Relaxed structures: Sn2SiGe3

Biaxial strain was applied to Sn2SiGe3 in the (0001) plane. Positive strain is tensile. The atoms and the rest of the lattice relaxed, so that the only stress is the imposed one.

Sn2SiGe3 (P3m1), relaxed in r2SCAN (VASP):
{"group": "P3m1", "cell": {"a": 4.186, "c": 20.744}, "sites": [["Ge", "1a", 0, 0, 0.0178], ["Ge", "1a", 0, 0, 0.1368], ["Ge", "1c", "2/3", "1/3", 0.3105], ["Ge", "1c", "2/3", "1/3", 0.5175], ["Ge", "1c", "2/3", "1/3", 0.8618], ["Ge", "1c", "2/3", "1/3", 0.9808], ["Si", "1a", 0, 0, 0.4833], ["Si", "1a", 0, 0, 0.6897], ["Sn", "1a", 0, 0, 0.357], ["Sn", "1a", 0, 0, 0.8152], ["Sn", "1c", "2/3", "1/3", 0.1832], ["Sn", "1c", "2/3", "1/3", 0.6463]]}

Sn2SiGe3 (P3m1), relaxed in r2SCAN+rVV10 (VASP):
{"group": "P3m1", "cell": {"a": 4.178, "c": 20.717}, "sites": [["Ge", "1a", 0, 0, 0.0178], ["Ge", "1a", 0, 0, 0.1367], ["Ge", "1c", "2/3", "1/3", 0.3104], ["Ge", "1c", "2/3", "1/3", 0.5174], ["Ge", "1c", "2/3", "1/3", 0.862], ["Ge", "1c", "2/3", "1/3", 0.9809], ["Si", "1a", 0, 0, 0.4833], ["Si", "1a", 0, 0, 0.6898], ["Sn", "1a", 0, 0, 0.3569], ["Sn", "1a", 0, 0, 0.8154], ["Sn", "1c", "2/3", "1/3", 0.1832], ["Sn", "1c", "2/3", "1/3", 0.6461]]}

Sn2SiGe3 (P3m1), -1.5% biaxial strain in the (0001) plane, relaxed in r2SCAN (VASP):
{"group": "P3m1", "cell": {"a": 4.123, "c": 20.847}, "sites": [["Ge", "1a", 0, 0, 0.018], ["Ge", "1a", 0, 0, 0.136], ["Ge", "1c", "2/3", "1/3", 0.3099], ["Ge", "1c", "2/3", "1/3", 0.5178], ["Ge", "1c", "2/3", "1/3", 0.8626], ["Ge", "1c", "2/3", "1/3", 0.9806], ["Si", "1a", 0, 0, 0.4831], ["Si", "1a", 0, 0, 0.6902], ["Sn", "1a", 0, 0, 0.3577], ["Sn", "1a", 0, 0, 0.8147], ["Sn", "1c", "2/3", "1/3", 0.1837], ["Sn", "1c", "2/3", "1/3", 0.6456]]}

Sn2SiGe3 (P3m1), -1.5% biaxial strain in the (0001) plane, relaxed in PBEsol (GPAW):
{"group": "P3m1", "cell": {"a": 4.114, "c": 20.807}, "sites": [["Ge", "1a", 0, 0, 0.0179], ["Ge", "1a", 0, 0, 0.1363], ["Ge", "1c", "2/3", "1/3", 0.3102], ["Ge", "1c", "2/3", "1/3", 0.5178], ["Ge", "1c", "2/3", "1/3", 0.8622], ["Ge", "1c", "2/3", "1/3", 0.9806], ["Si", "1a", 0, 0, 0.4832], ["Si", "1a", 0, 0, 0.69], ["Sn", "1a", 0, 0, 0.358], ["Sn", "1a", 0, 0, 0.8143], ["Sn", "1c", "2/3", "1/3", 0.1841], ["Sn", "1c", "2/3", "1/3", 0.6454]]}

Sn2SiGe3 (P3m1), -0.75% biaxial strain in the (0001) plane, relaxed in r2SCAN (VASP):
{"group": "P3m1", "cell": {"a": 4.154, "c": 20.794}, "sites": [["Ge", "1a", 0, 0, 0.0178], ["Ge", "1a", 0, 0, 0.1364], ["Ge", "1c", "2/3", "1/3", 0.3103], ["Ge", "1c", "2/3", "1/3", 0.5177], ["Ge", "1c", "2/3", "1/3", 0.8622], ["Ge", "1c", "2/3", "1/3", 0.9807], ["Si", "1a", 0, 0, 0.4832], ["Si", "1a", 0, 0, 0.6899], ["Sn", "1a", 0, 0, 0.3574], ["Sn", "1a", 0, 0, 0.8149], ["Sn", "1c", "2/3", "1/3", 0.1835], ["Sn", "1c", "2/3", "1/3", 0.646]]}

Sn2SiGe3 (P3m1), -0.75% biaxial strain in the (0001) plane, relaxed in PBEsol (GPAW):
{"group": "P3m1", "cell": {"a": 4.145, "c": 20.747}, "sites": [["Ge", "1a", 0, 0, 0.0178], ["Ge", "1a", 0, 0, 0.1367], ["Ge", "1c", "2/3", "1/3", 0.3105], ["Ge", "1c", "2/3", "1/3", 0.5177], ["Ge", "1c", "2/3", "1/3", 0.8618], ["Ge", "1c", "2/3", "1/3", 0.9807], ["Si", "1a", 0, 0, 0.4833], ["Si", "1a", 0, 0, 0.6897], ["Sn", "1a", 0, 0, 0.3576], ["Sn", "1a", 0, 0, 0.8146], ["Sn", "1c", "2/3", "1/3", 0.1838], ["Sn", "1c", "2/3", "1/3", 0.6458]]}

Sn2SiGe3 (P3m1), +0.75% biaxial strain in the (0001) plane, relaxed in r2SCAN (VASP):
{"group": "P3m1", "cell": {"a": 4.217, "c": 20.699}, "sites": [["Ge", "1a", 0, 0, 0.0177], ["Ge", "1a", 0, 0, 0.1372], ["Ge", "1c", "2/3", "1/3", 0.3108], ["Ge", "1c", "2/3", "1/3", 0.5174], ["Ge", "1c", "2/3", "1/3", 0.8615], ["Ge", "1c", "2/3", "1/3", 0.9809], ["Si", "1a", 0, 0, 0.4833], ["Si", "1a", 0, 0, 0.6895], ["Sn", "1a", 0, 0, 0.3566], ["Sn", "1a", 0, 0, 0.8154], ["Sn", "1c", "2/3", "1/3", 0.183], ["Sn", "1c", "2/3", "1/3", 0.6466]]}

Sn2SiGe3 (P3m1), +0.75% biaxial strain in the (0001) plane, relaxed in PBEsol (GPAW):
{"group": "P3m1", "cell": {"a": 4.208, "c": 20.635}, "sites": [["Ge", "1a", 0, 0, 0.0175], ["Ge", "1a", 0, 0, 0.1374], ["Ge", "1c", "2/3", "1/3", 0.3111], ["Ge", "1c", "2/3", "1/3", 0.5174], ["Ge", "1c", "2/3", "1/3", 0.8611], ["Ge", "1c", "2/3", "1/3", 0.981], ["Si", "1a", 0, 0, 0.4835], ["Si", "1a", 0, 0, 0.6892], ["Sn", "1a", 0, 0, 0.3569], ["Sn", "1a", 0, 0, 0.8151], ["Sn", "1c", "2/3", "1/3", 0.1833], ["Sn", "1c", "2/3", "1/3", 0.6464]]}

Sn2SiGe3 (P3m1), +1.5% biaxial strain in the (0001) plane, relaxed in r2SCAN (VASP):
{"group": "P3m1", "cell": {"a": 4.248, "c": 20.655}, "sites": [["Ge", "1a", 0, 0, 0.0177], ["Ge", "1a", 0, 0, 0.1375], ["Ge", "1c", "2/3", "1/3", 0.311], ["Ge", "1c", "2/3", "1/3", 0.5173], ["Ge", "1c", "2/3", "1/3", 0.8612], ["Ge", "1c", "2/3", "1/3", 0.981], ["Si", "1a", 0, 0, 0.4833], ["Si", "1a", 0, 0, 0.6892], ["Sn", "1a", 0, 0, 0.3563], ["Sn", "1a", 0, 0, 0.8156], ["Sn", "1c", "2/3", "1/3", 0.1828], ["Sn", "1c", "2/3", "1/3", 0.6469]]}

Sn2SiGe3 (P3m1), +1.5% biaxial strain in the (0001) plane, relaxed in PBEsol (GPAW):
{"group": "P3m1", "cell": {"a": 4.239, "c": 20.584}, "sites": [["Ge", "1a", 0, 0, 0.0174], ["Ge", "1a", 0, 0, 0.1378], ["Ge", "1c", "2/3", "1/3", 0.3114], ["Ge", "1c", "2/3", "1/3", 0.5172], ["Ge", "1c", "2/3", "1/3", 0.8607], ["Ge", "1c", "2/3", "1/3", 0.9811], ["Si", "1a", 0, 0, 0.4836], ["Si", "1a", 0, 0, 0.6889], ["Sn", "1a", 0, 0, 0.3566], ["Sn", "1a", 0, 0, 0.8153], ["Sn", "1c", "2/3", "1/3", 0.1831], ["Sn", "1c", "2/3", "1/3", 0.6468]]}

Sn2SiGe3 (P3m1), +1.5% biaxial strain in the (0001) plane, relaxed in r2SCAN+rVV10 (VASP):
{"group": "P3m1", "cell": {"a": 4.239, "c": 20.622}, "sites": [["Ge", "1a", 0, 0, 0.0176], ["Ge", "1a", 0, 0, 0.1374], ["Ge", "1c", "2/3", "1/3", 0.3109], ["Ge", "1c", "2/3", "1/3", 0.5172], ["Ge", "1c", "2/3", "1/3", 0.8613], ["Ge", "1c", "2/3", "1/3", 0.9811], ["Si", "1a", 0, 0, 0.4834], ["Si", "1a", 0, 0, 0.6893], ["Sn", "1a", 0, 0, 0.3562], ["Sn", "1a", 0, 0, 0.8158], ["Sn", "1c", "2/3", "1/3", 0.1828], ["Sn", "1c", "2/3", "1/3", 0.6467]]}

Sn2SiGe3 (P3m1), +1.5% biaxial strain in the (0001) plane, other dimensions held, relaxed in r2SCAN (VASP):
{"group": "P3m1", "cell": {"a": 4.248, "c": 20.747}, "sites": [["Ge", "1a", 0, 0, 0.0178], ["Ge", "1a", 0, 0, 0.1374], ["Ge", "1c", "2/3", "1/3", 0.3109], ["Ge", "1c", "2/3", "1/3", 0.5174], ["Ge", "1c", "2/3", "1/3", 0.8613], ["Ge", "1c", "2/3", "1/3", 0.9809], ["Si", "1a", 0, 0, 0.4832], ["Si", "1a", 0, 0, 0.6894], ["Sn", "1a", 0, 0, 0.3564], ["Sn", "1a", 0, 0, 0.8156], ["Sn", "1c", "2/3", "1/3", 0.1829], ["Sn", "1c", "2/3", "1/3", 0.6468]]}

Sn2SiGe3 (P3m1), +1.5% biaxial strain in the (0001) plane, other dimensions held, relaxed in PBEsol (GPAW):
{"group": "P3m1", "cell": {"a": 4.239, "c": 20.688}, "sites": [["Ge", "1a", 0, 0, 0.0175], ["Ge", "1a", 0, 0, 0.1377], ["Ge", "1c", "2/3", "1/3", 0.3113], ["Ge", "1c", "2/3", "1/3", 0.5174], ["Ge", "1c", "2/3", "1/3", 0.8608], ["Ge", "1c", "2/3", "1/3", 0.981], ["Si", "1a", 0, 0, 0.4835], ["Si", "1a", 0, 0, 0.6891], ["Sn", "1a", 0, 0, 0.3567], ["Sn", "1a", 0, 0, 0.8152], ["Sn", "1c", "2/3", "1/3", 0.1832], ["Sn", "1c", "2/3", "1/3", 0.6467]]}
